Nb3InN (Cmcm)

This crystal was modelled from Ta3GaN (Cmcm) by replacing Ta by Nb, then replacing Ga by In.

Method
r2SCAN: meta-GGA DFT (our DFT code), gave the structure
HSE06: hybrid DFT (our DFT code), relaxed for itself
PBEsol: plane-wave DFT (our DFT code), relaxed for itself
PET-MAD-S 1.6: machine-learned potential, relaxed for itself

Computing times, on virtual CPUs of a shared AMD EPYC server
Method | k-points | One run
r2SCAN (our DFT code) | 11×11×4 | 1.7 min on 1 CPU
PBEsol (our DFT code) | 11×11×4 | 69 s on 1 CPU
SCAN+rVV10 (VASP) | 11×11×4 | not given
r2SCAN+SOC (our DFT code) | 11×11×4 | 72 s on 4 CPUs
HSE06 (our DFT code) | 10×10×4 | 67 s on 8 CPUs
HSEsol (our DFT code) | 10×10×4 | 2.3 min on 8 CPUs
PET-MAD-S 1.6 | n/a | under 1 s on 1 CPU
One run is the wall time to compute the 10-atom cell from scratch, at fixed geometry with those k-points, plus any analysis of its bands, orbitals and charges, which differs between methods.

HSE06 tends to make a metal's bands too wide and its moments too large, so a GGA is often nearer to measurement. The density of states is a broadened average over interpolated bands, and can be 20% or more from the value at the Fermi level itself.

Structure
The crystal is orthorhombic (Cmcm). Its primitive cell in POSCAR format:
Nb3InN
1.0
1.5889 -5.7147 0
1.5889 5.7147 0
0 0 8.8264
N In Nb
2 2 6
Direct
0 0 0
0 0 0.5
0.2567 0.7433 0.25
0.7433 0.2567 0.75
0.9761 0.0239 0.25
0.0239 0.9761 0.75
0.6217 0.3783 0.0339
0.3783 0.6217 0.9661
0.3783 0.6217 0.5339
0.6217 0.3783 0.4661

Properties
Property | r2SCAN | HSE06 | PBEsol | PET-MAD-S 1.6
Formation energy (eV/atom) | −0.568 | −0.560 | −0.575 | −0.607
Volume per atom (Å³) | 16.03 | 15.82 | 15.69 | 16.09
Bulk modulus (GPa) | 173 | 175 | 179 | 139
Density of states at E_F (states/eV per atom) | 0.66 | 0.51 | 0.68 | n/a
Shear modulus (GPa) | 49 | 51 | 60 | 61
Debye temperature from elasticity (K) | 320 | 328 | 353 | 355
Highest phonon at Γ (cm⁻¹) | n/a | 588 | 591 | 599

It has no band gap in r2SCAN, and the states at the Fermi level are mainly Nb d. It has none in HSE06 or HSEsol either.

Stability
At 0 K, PBEsol finds no imaginary vibration at the zone centre.